Relaxed structures: Y5AuTe4

The outermost plane of Y on both faces of a (001) film of Y5AuTe4 was replaced by Sc, In or Gd. The film has 30 atoms in its cell. They relaxed, at the in-plane lattice that an earlier step gave it.

A (001) film of Y5AuTe4, about 9 Å thick (on the ordered crystal's own axes), relaxed in PBEsol:
30
Lattice="9.5442 0 0 0 9.5442 0 0 0 19.0636" pbc="T T F"
Te 5.681 1.867 6.288
Te 1.867 3.863 6.288
Te 7.677 5.681 6.288
Te 3.863 7.677 6.288
Y 2.753 0.955 6.626
Y 8.59 2.753 6.626
Y 0.955 6.792 6.626
Y 6.792 8.59 6.626
Au 0 0 6.667
Y 4.772 4.772 6.795
Y 0 0 9.532
Te 2.942 0.852 9.532
Y 5.705 2.108 9.532
Te 8.692 2.942 9.532
Y 2.108 3.839 9.532
Au 4.772 4.772 9.532
Y 7.437 5.705 9.532
Te 0.852 6.602 9.532
Y 3.839 7.437 9.532
Te 6.602 8.692 9.532
Y 4.772 4.772 12.268
Au 0 0 12.396
Y 2.753 0.955 12.438
Y 8.59 2.753 12.438
Y 0.955 6.792 12.438
Y 6.792 8.59 12.438
Te 5.681 1.867 12.775
Te 1.867 3.863 12.775
Te 7.677 5.681 12.775
Te 3.863 7.677 12.775

A (001) film of Y5AuTe4, about 9 Å thick (on the ordered crystal's own axes), with Sc for the outermost Y, relaxed in PBEsol:
30
Lattice="9.5442 0 0 0 9.5442 0 0 0 19.4849" pbc="T T F"
Te 5.714 1.861 6.607
Te 1.861 3.83 6.607
Te 7.684 5.714 6.607
Te 3.83 7.684 6.607
Au 0 0 6.937
Sc 2.711 0.923 6.969
Sc 8.621 2.711 6.969
Sc 0.923 6.833 6.969
Sc 6.833 8.621 6.969
Sc 4.772 4.772 7.132
Y 0 0 9.742
Te 2.94 0.849 9.742
Y 5.712 2.119 9.742
Te 8.695 2.94 9.742
Y 2.119 3.832 9.742
Au 4.772 4.772 9.742
Y 7.426 5.712 9.742
Te 0.849 6.604 9.742
Y 3.832 7.426 9.742
Te 6.604 8.695 9.742
Sc 4.772 4.772 12.352
Au 0 0 12.548
Sc 2.711 0.923 12.515
Sc 8.621 2.711 12.515
Sc 0.923 6.833 12.515
Sc 6.833 8.621 12.515
Te 5.714 1.861 12.878
Te 1.861 3.83 12.878
Te 7.684 5.714 12.878
Te 3.83 7.684 12.878

A (001) film of Y5AuTe4, about 9 Å thick (on the ordered crystal's own axes), with In for the outermost Y, relaxed in PBEsol:
30
Lattice="9.5442 0 0 0 9.5442 0 0 0 19.4849" pbc="T T F"
In 2.651 0.923 6.6
Te 5.593 1.897 6.62
In 8.621 2.651 6.6
Te 1.897 3.951 6.62
Te 7.647 5.593 6.62
In 0.923 6.893 6.6
Te 3.951 7.647 6.62
In 6.893 8.621 6.6
Au 0 0 6.822
In 4.772 4.772 7.105
Y 0 0 9.742
Te 2.895 0.914 9.742
Y 5.721 1.982 9.742
Te 8.63 2.895 9.742
Y 1.982 3.823 9.742
Au 4.772 4.772 9.742
Y 7.562 5.721 9.742
Te 0.914 6.649 9.742
Y 3.823 7.562 9.742
Te 6.649 8.63 9.742
In 4.772 4.772 12.38
Au 0 0 12.663
In 2.651 0.923 12.885
Te 5.593 1.897 12.865
In 8.621 2.651 12.885
Te 1.897 3.951 12.865
Te 7.647 5.593 12.865
In 0.923 6.893 12.885
Te 3.951 7.647 12.865
In 6.893 8.621 12.885

A (001) film of Y5AuTe4, about 9 Å thick (on the ordered crystal's own axes), with Gd for the outermost Y, spin-polarized, relaxed in PBEsol:
30
Lattice="9.5442 0 0 0 9.5442 0 0 0 19.4849" pbc="T T F"
Te 5.677 1.877 6.503
Te 1.877 3.868 6.503
Te 7.668 5.677 6.503
Te 3.868 7.668 6.503
Gd 2.756 0.949 6.795
Gd 8.595 2.756 6.795
Gd 0.949 6.788 6.795
Gd 6.788 8.595 6.795
Au 0 0 6.856
Gd 4.772 4.772 6.992
Y 0 0 9.742
Te 2.931 0.867 9.742
Y 5.709 2.079 9.742
Te 8.677 2.931 9.742
Y 2.079 3.836 9.742
Au 4.772 4.772 9.742
Y 7.465 5.709 9.742
Te 0.867 6.614 9.742
Y 3.836 7.465 9.742
Te 6.614 8.677 9.742
Gd 4.772 4.772 12.493
Au 0 0 12.629
Gd 2.756 0.949 12.69
Gd 8.595 2.756 12.69
Gd 0.949 6.788 12.69
Gd 6.788 8.595 12.69
Te 5.677 1.877 12.982
Te 1.877 3.868 12.982
Te 7.668 5.677 12.982
Te 3.868 7.668 12.982
